Computed properties of ZrPtS3Te (P3m1)

The starting structure is that of PtS2 (P-3m1), with 1/4 of the S replaced by Te and 1/2 of the Pt replaced by Zr in one ordered arrangement.

How was it computed?
Our DFT code relaxed the cell in r2SCAN+rVV10, with our DFT code's soft PAW datasets, plane waves to 500 eV, Gaussian smearing of 0.1 eV. A copy was also relaxed with rVV10 (our DFT code).

Computing times, on virtual CPUs of a shared AMD EPYC server
Method | k-points | One run
r2SCAN+rVV10 (our DFT code) | 11×11×3 | 53 s on 1 CPU
r2SCAN+rVV10 (VASP) | 11×11×3 | not given
rVV10 (our DFT code) | 11×11×3 | 36 s on 1 CPU
SCAN+rVV10 (VASP) | 11×11×3 | not given
r2SCAN+SOC (our DFT code) | 11×11×3 | 2.1 min on 1 CPU
HSE06 (our DFT code) | 3×3×1 | 23 s on 1 CPU
HSE06 (VASP) | 3×3×1 | not given
One run is the wall time to compute the 6-atom cell from scratch, at fixed geometry with those k-points, plus any analysis of its bands, orbitals and charges, which differs between methods. Semilocal runs correct the energies, forces and stresses of HSE06 (our DFT code) and HSE06 (VASP) for a coarse k-mesh, and a single run's time leaves them out.

The formation energy's elemental references include the S8 molecule. The density of states is a broadened average over interpolated bands, and can be 20% or more from the value at the Fermi level itself.

Where are the atoms?
The crystal is trigonal (P3m1). Its primitive cell in fractional coordinates:
a, b, c = 3.721, 3.721, 11.5 Å; α, β, γ = 90°, 90°, 120°
S 0.6667 0.3333 0.1153
S 0 0 0.8676
S 0.6667 0.3333 0.6223
Zr 0.3333 0.6667 0.9898
Te 0 0 0.3887
Pt 0.3333 0.6667 0.5164

Zr has 6 S at 2.57 to 2.59 Å.

What does the calculation predict?
Property | Method and value
Formation energy (eV/atom) | r2SCAN+rVV10 gives −1.122, rVV10 gives −1.001
Bulk modulus (GPa) | rVV10 gives 40
Density of states within 0.4 eV of E_F (states/eV per atom) | rVV10 gives 0.28
Shear modulus (GPa) | rVV10 gives 23

What is known of its stability?
At 0 K, rVV10 finds no imaginary vibration at the zone centre.